Relaxed structures from a DFT study of As on N's site in GaN (P63mc)

They can include metastable forms, forms that only their symmetry keeps from distorting, and reference structures, such as a clean host or a free molecule. Many lattices were held, and may come from another functional.

A supercell with the defect (1 As, 36 Ga and 35 N atoms, charge +1, net moment 1 μB), relaxed in r2SCAN:
72
Lattice="9.567 0 0 4.7835 8.2853 0 0 0 10.3854" pbc="T T T"
Ga 4.783 4.602 0.007
N 3.23 1.843 1.944
N 6.335 1.843 1.944
As 9.566 1.84 1.883
N 7.948 4.637 1.944
N 11.184 4.636 1.944
N 6.395 7.326 1.944
N 12.737 7.326 1.944
N 4.782 4.602 1.959
N 9.566 7.364 1.956
Ga 4.783 0.912 2.601
Ga 3.194 3.685 2.597
Ga 6.371 3.685 2.597
Ga 4.783 6.437 2.597
Ga 7.978 6.447 2.601
Ga 11.154 6.446 2.601
Ga 1.831 0.783 2.727
Ga 7.734 0.783 2.727
Ga 9.566 3.955 2.727
N 4.783 0.915 4.547
N 3.19 3.682 4.546
N 6.375 3.682 4.546
N 4.783 6.441 4.546
N 7.975 6.445 4.547
N 11.157 6.445 4.547
N 1.636 0.895 4.629
N 7.93 0.895 4.629
N 9.566 3.729 4.629
Ga 9.566 1.84 5.166
Ga 3.219 1.859 5.221
Ga 6.346 1.859 5.221
Ga 4.783 4.602 5.197
Ga 7.939 4.619 5.22
Ga 11.193 4.618 5.22
Ga 6.376 7.327 5.221
Ga 12.756 7.326 5.22
Ga 9.566 7.363 5.204
N 9.566 1.84 7.128
N 3.212 1.855 7.149
N 6.353 1.855 7.149
N 7.947 4.615 7.149
N 11.185 4.615 7.149
N 6.376 7.336 7.149
N 12.756 7.336 7.149
N 4.782 4.602 7.152
N 9.566 7.363 7.152
Ga 1.625 0.901 7.705
Ga 7.94 0.901 7.705
Ga 9.566 3.717 7.705
Ga 4.783 0.915 7.8
Ga 3.196 3.686 7.803
Ga 6.369 3.686 7.803
Ga 4.783 6.434 7.803
Ga 7.975 6.445 7.8
Ga 11.157 6.445 7.8
N 1.64 0.892 9.642
N 7.925 0.893 9.642
N 9.566 3.735 9.642
N 4.782 0.916 9.749
N 7.974 6.445 9.749
N 11.158 6.445 9.749
N 3.187 3.68 9.757
N 6.378 3.681 9.757
N 4.782 6.444 9.757
Ga 9.566 1.84 9.997
Ga 3.184 1.834 10.362
Ga 6.381 1.834 10.362
Ga 7.979 4.602 10.362
Ga 11.153 4.601 10.362
Ga 6.38 7.37 10.362
Ga 9.566 7.364 10.38
Ga 12.752 7.371 10.362

A supercell with the defect (1 As, 96 Ga and 95 N atoms, charge +1, net moment 1 μB), relaxed in r2SCAN:
192
Lattice="12.756 0 0 6.378 11.047 0 0 0 15.5782" pbc="T T T"
N 3.231 1.832 1.948
N 9.52 1.842 1.947
As 12.762 1.847 1.897
N 6.375 1.851 1.942
N 11.115 4.682 1.947
N 14.367 4.652 1.948
N 9.555 7.357 1.941
N 15.952 7.356 1.942
N 8.016 10.043 1.947
N 17.513 10.073 1.947
N 4.772 4.595 1.954
N 7.966 4.599 1.953
N 6.373 7.357 1.953
N 12.755 7.374 1.953
N 11.167 10.122 1.953
N 14.352 10.127 1.953
Ga 4.821 0.908 2.6
Ga 7.924 0.913 2.602
Ga 3.179 3.68 2.603
Ga 6.372 3.689 2.593
Ga 9.562 3.696 2.602
Ga 4.785 6.435 2.593
Ga 7.968 6.44 2.591
Ga 11.138 6.495 2.6
Ga 14.36 6.483 2.6
Ga 6.385 9.189 2.602
Ga 9.599 9.157 2.601
Ga 12.758 9.207 2.596
Ga 15.914 9.162 2.602
Ga 1.825 0.738 2.718
Ga 10.896 0.756 2.736
Ga 12.722 3.969 2.714
N 6.377 3.682 4.547
N 4.783 6.443 4.547
N 7.975 6.445 4.547
N 12.76 9.209 4.55
N 1.637 0.891 4.627
N 4.791 0.92 4.552
N 7.97 0.922 4.552
N 11.122 0.896 4.627
N 3.184 3.68 4.557
N 9.569 3.685 4.557
N 12.752 3.735 4.627
N 11.161 6.455 4.556
N 14.353 6.453 4.553
N 6.381 9.205 4.557
N 9.575 9.201 4.556
N 15.945 9.203 4.553
Ga 6.378 1.847 5.201
Ga 12.763 1.848 5.176
Ga 3.217 1.851 5.231
Ga 9.539 1.861 5.236
Ga 4.786 4.605 5.192
Ga 7.967 4.608 5.192
Ga 11.138 4.628 5.236
Ga 14.372 4.624 5.231
Ga 6.379 7.356 5.193
Ga 9.565 7.363 5.203
Ga 12.757 7.371 5.199
Ga 15.95 7.362 5.201
Ga 7.981 10.092 5.237
Ga 11.167 10.125 5.2
Ga 14.351 10.126 5.2
Ga 17.542 10.091 5.237
N 6.379 1.843 7.149
N 12.756 1.842 7.134
N 4.786 4.604 7.144
N 7.968 4.605 7.144
N 6.377 7.359 7.145
N 12.757 7.367 7.149
N 15.947 7.364 7.15
N 11.163 10.126 7.149
N 14.351 10.127 7.149
N 3.198 1.845 7.169
N 9.559 1.846 7.171
N 11.151 4.61 7.173
N 14.358 4.609 7.17
N 9.564 7.363 7.152
N 7.973 10.114 7.174
N 17.54 10.116 7.172
Ga 1.595 0.92 7.785
Ga 4.791 0.917 7.796
Ga 7.965 0.917 7.797
Ga 11.163 0.921 7.786
Ga 3.198 3.688 7.797
Ga 6.377 3.684 7.792
Ga 9.555 3.69 7.8
Ga 12.755 3.684 7.785
Ga 4.785 6.442 7.792
Ga 7.971 6.443 7.792
Ga 11.161 6.454 7.797
Ga 14.351 6.453 7.796
Ga 6.379 9.191 7.801
Ga 9.575 9.201 7.797
Ga 12.757 9.207 7.792
Ga 15.938 9.201 7.798
N 1.598 0.92 9.74
N 4.792 0.918 9.743
N 7.968 0.919 9.744
N 11.161 0.921 9.741
N 3.198 3.688 9.741
N 6.379 3.684 9.745
N 9.56 3.688 9.743
N 12.757 3.687 9.739
N 4.785 6.445 9.745
N 7.973 6.445 9.746
N 11.164 6.454 9.744
N 14.352 6.454 9.743
N 6.379 9.197 9.744
N 9.576 9.203 9.744
N 12.759 9.208 9.744
N 15.94 9.204 9.745
Ga 3.2 1.846 10.363
Ga 6.379 1.845 10.386
Ga 9.559 1.847 10.365
Ga 12.758 1.843 10.367
Ga 4.788 4.606 10.388
Ga 7.97 4.606 10.389
Ga 11.154 4.612 10.362
Ga 14.36 4.611 10.362
Ga 6.379 7.361 10.389
Ga 9.567 7.365 10.386
Ga 12.758 7.37 10.384
Ga 15.948 7.365 10.386
Ga 7.976 10.117 10.363
Ga 11.166 10.127 10.385
Ga 14.35 10.127 10.385
Ga 17.54 10.118 10.364
N 3.208 1.85 12.311
N 6.379 1.844 12.341
N 12.758 1.843 12.331
N 9.55 1.851 12.315
N 4.784 4.604 12.343
N 7.97 4.604 12.343
N 11.143 4.617 12.31
N 14.367 4.616 12.311
N 6.377 7.361 12.344
N 9.564 7.363 12.339
N 12.756 7.367 12.338
N 15.947 7.364 12.34
N 7.975 10.104 12.311
N 11.163 10.127 12.339
N 14.351 10.127 12.34
N 17.539 10.107 12.314
Ga 1.63 0.898 12.893
Ga 11.131 0.903 12.895
Ga 12.755 3.726 12.893
Ga 4.788 0.92 12.971
Ga 7.969 0.921 12.971
Ga 3.188 3.683 12.968
Ga 6.377 3.685 12.979
Ga 9.566 3.686 12.969
Ga 4.784 6.443 12.979
Ga 7.972 6.444 12.979
Ga 11.16 6.45 12.971
Ga 14.352 6.449 12.971
Ga 6.379 9.203 12.969
Ga 9.571 9.202 12.97
Ga 12.756 9.207 12.977
Ga 15.943 9.203 12.971
N 1.645 0.889 14.834
N 11.12 0.896 14.841
N 12.755 3.743 14.833
N 4.789 0.92 14.93
N 7.972 0.922 14.931
N 3.182 3.679 14.935
N 6.377 3.685 14.937
N 9.573 3.682 14.935
N 4.785 6.443 14.937
N 7.973 6.444 14.937
N 11.163 6.452 14.927
N 14.352 6.451 14.929
N 6.381 9.211 14.935
N 9.574 9.204 14.927
N 12.76 9.209 14.935
N 15.945 9.206 14.931
Ga 12.766 1.848 15.196
Ga 9.57 1.839 15.55
Ga 3.189 1.833 15.552
Ga 6.379 1.845 15.559
Ga 4.779 4.601 15.572
Ga 7.974 4.604 15.572
Ga 11.166 4.614 15.559
Ga 14.343 4.609 15.555
Ga 6.379 7.364 15.572
Ga 9.568 7.365 15.564
Ga 12.756 7.369 15.567
Ga 15.947 7.364 15.561
Ga 7.983 10.125 15.558
Ga 11.164 10.126 15.567
Ga 14.352 10.128 15.567
Ga 17.538 10.129 15.552

A supercell with the defect (1 As, 36 Ga and 35 N atoms, charge +1, net moment 1 μB), relaxed in HSE06 with r2SCAN's correction to the forces for the k-mesh:
72
Lattice="9.5511 0 0 4.7755 8.2715 0 0 0 10.3603" pbc="T T T"
Ga 4.777 4.597 -0.001
N 3.214 1.838 1.935
N 6.335 1.838 1.934
As 9.554 1.843 1.863
N 4.773 4.59 1.949
N 7.935 4.628 1.934
N 11.161 4.627 1.935
N 6.383 7.313 1.934
N 12.717 7.314 1.934
N 9.55 7.352 1.946
Ga 4.774 0.912 2.585
Ga 3.185 3.68 2.585
Ga 6.362 3.68 2.585
Ga 4.775 6.423 2.584
Ga 7.965 6.435 2.586
Ga 11.137 6.434 2.585
Ga 1.831 0.769 2.723
Ga 7.713 0.766 2.723
Ga 9.549 3.955 2.718
N 4.779 0.919 4.528
N 3.188 3.68 4.53
N 6.369 3.68 4.53
N 4.779 6.433 4.53
N 7.966 6.439 4.53
N 11.143 6.439 4.529
N 1.636 0.898 4.614
N 7.924 0.898 4.612
N 9.555 3.728 4.614
Ga 9.555 1.843 5.147
Ga 3.218 1.861 5.201
Ga 6.339 1.861 5.2
Ga 4.778 4.597 5.177
Ga 7.929 4.616 5.201
Ga 11.178 4.617 5.201
Ga 6.368 7.317 5.202
Ga 12.739 7.316 5.202
Ga 9.554 7.356 5.184
N 9.548 1.836 7.107
N 3.205 1.851 7.126
N 6.341 1.851 7.124
N 4.773 4.593 7.129
N 7.932 4.607 7.125
N 11.165 4.607 7.125
N 6.364 7.322 7.126
N 12.733 7.322 7.125
N 9.549 7.351 7.129
Ga 1.622 0.899 7.677
Ga 7.923 0.898 7.676
Ga 9.549 3.714 7.677
Ga 4.773 0.914 7.775
Ga 3.189 3.679 7.776
Ga 6.358 3.679 7.776
Ga 4.773 6.422 7.777
Ga 7.961 6.434 7.775
Ga 11.137 6.434 7.775
N 1.639 0.895 9.612
N 7.914 0.894 9.609
N 9.553 3.732 9.611
N 4.777 0.92 9.721
N 3.184 3.678 9.728
N 6.371 3.678 9.728
N 4.778 6.437 9.728
N 7.964 6.438 9.72
N 11.143 6.438 9.72
Ga 9.549 1.84 9.946
Ga 3.179 1.834 10.328
Ga 6.375 1.834 10.326
Ga 7.969 4.597 10.329
Ga 11.136 4.597 10.33
Ga 6.372 7.362 10.329
Ga 9.553 7.355 10.346
Ga 12.734 7.362 10.328

A supercell with the defect (1 As, 36 Ga and 35 N atoms, charge +1, net moment 1 μB), relaxed in PBEsol with r2SCAN's correction to the forces for the k-mesh:
72
Lattice="9.5416 0 0 4.7708 8.2633 0 0 0 10.3637" pbc="T T T"
Ga 4.774 4.594 0.001
N 3.223 1.839 1.932
N 6.313 1.837 1.931
As 9.539 1.832 1.871
N 4.77 4.59 1.948
N 7.928 4.62 1.933
N 11.155 4.623 1.931
N 6.376 7.309 1.933
N 9.538 7.342 1.944
N 12.7 7.303 1.932
Ga 4.768 0.908 2.59
Ga 3.185 3.674 2.585
Ga 6.354 3.672 2.585
Ga 4.768 6.421 2.586
Ga 7.954 6.428 2.59
Ga 11.122 6.428 2.59
Ga 1.83 0.784 2.718
Ga 7.71 0.78 2.712
Ga 9.544 3.945 2.718
N 4.774 0.916 4.531
N 3.186 3.677 4.529
N 6.363 3.676 4.529
N 4.775 6.428 4.529
N 7.958 6.432 4.53
N 11.131 6.432 4.53
N 1.637 0.897 4.616
N 7.912 0.896 4.612
N 9.545 3.724 4.615
Ga 9.545 1.838 5.143
Ga 3.216 1.86 5.204
Ga 6.333 1.859 5.202
Ga 4.774 4.594 5.18
Ga 7.921 4.611 5.203
Ga 11.169 4.611 5.204
Ga 6.363 7.311 5.204
Ga 9.544 7.348 5.188
Ga 12.727 7.311 5.202
N 3.202 1.85 7.128
N 6.333 1.85 7.126
N 9.538 1.833 7.103
N 4.768 4.588 7.13
N 7.922 4.601 7.127
N 11.155 4.601 7.127
N 6.357 7.313 7.127
N 9.538 7.342 7.13
N 12.72 7.313 7.126
Ga 1.619 0.897 7.68
Ga 7.916 0.897 7.679
Ga 9.538 3.706 7.679
Ga 4.768 0.911 7.779
Ga 3.186 3.675 7.782
Ga 6.35 3.675 7.781
Ga 4.768 6.416 7.781
Ga 7.952 6.426 7.78
Ga 11.125 6.426 7.779
N 1.641 0.894 9.613
N 7.905 0.893 9.611
N 9.545 3.73 9.613
N 4.773 0.918 9.722
N 3.183 3.675 9.731
N 6.366 3.675 9.73
N 4.774 6.432 9.731
N 7.957 6.431 9.723
N 11.132 6.431 9.722
Ga 9.543 1.839 9.964
Ga 3.178 1.833 10.336
Ga 6.369 1.833 10.336
Ga 7.963 4.591 10.335
Ga 11.127 4.592 10.335
Ga 6.366 7.357 10.335
Ga 12.722 7.356 10.335
Ga 9.544 7.348 10.352
